Y6InAgZn4 (I4/mmm)

Y6InAgZn4 was modelled from Y3AgZn2 (P4/mmm) by replacing 50% of the Ag by In in an ordered pattern.

The geometry is from r2SCAN (500 eV cutoff) under symmetry constraints. Values from the hybrid HSE06, PBEsol and the machine-learned potential PET-MAD-S 1.6 follow a separate relaxation.

Computing times, on virtual CPUs of a shared AMD EPYC server
Method | k-points | One run
r2SCAN | 7×7×7 | 1.7 min on 1 CPU
PBEsol | 7×7×7 | 62 s on 1 CPU
r2SCAN+SOC | 7×7×7 | 59 s on 4 CPUs
HSEsol | 7×7×7 | 48 s on 16 CPUs
HSE06 | 7×7×7 | 44 s on 16 CPUs
PET-MAD-S 1.6 | n/a | under 1 s on 1 CPU
One run is the wall time to compute the 12-atom cell from scratch, at fixed geometry with those k-points, plus any analysis of its bands, orbitals and charges, which differs between methods.

HSE06 tends to make a metal's bands too wide and its moments too large, so a GGA is often nearer to measurement. The density of states is a broadened average over interpolated bands, and can be 20% or more from the value at the Fermi level itself.

data_Y6InAgZn4
_symmetry_space_group_name_H-M 'I4/mmm'
_symmetry_Int_Tables_number 139
_cell_length_a 5.097
_cell_length_b 5.097
_cell_length_c 21.759
_cell_angle_alpha 90
_cell_angle_beta 90
_cell_angle_gamma 90
loop_
_atom_site_label
_atom_site_fract_x
_atom_site_fract_y
_atom_site_fract_z
Zn1 0 0 0.3287
Zn2 0 0 0.1697
Y1 0 0.5 0.25
Y2 0 0.5 0.089
In1 0 0 0.5
Ag1 0 0 0

Property | r2SCAN | HSE06 | PBEsol | PET-MAD-S 1.6
Formation energy (eV/atom) | −0.436 | −0.437 | −0.388 | −0.438
Volume per atom (Å³) | 23.55 | 23.95 | 22.70 | 23.52
Bulk modulus (GPa) | n/a | n/a | 67 | 63
Density of states within 0.4 eV of E_F (states/eV per atom) | 0.73 | 0.60 | 0.87 | n/a
Shear modulus (GPa) | n/a | n/a | 33 | 31
Debye temperature from elasticity (K) | n/a | n/a | 269 | 266

It has no band gap in r2SCAN, and the states at the Fermi level are mainly Y d. It has none in HSEsol or HSE06 either.

At 0 K, r2SCAN finds no imaginary vibration at the zone centre.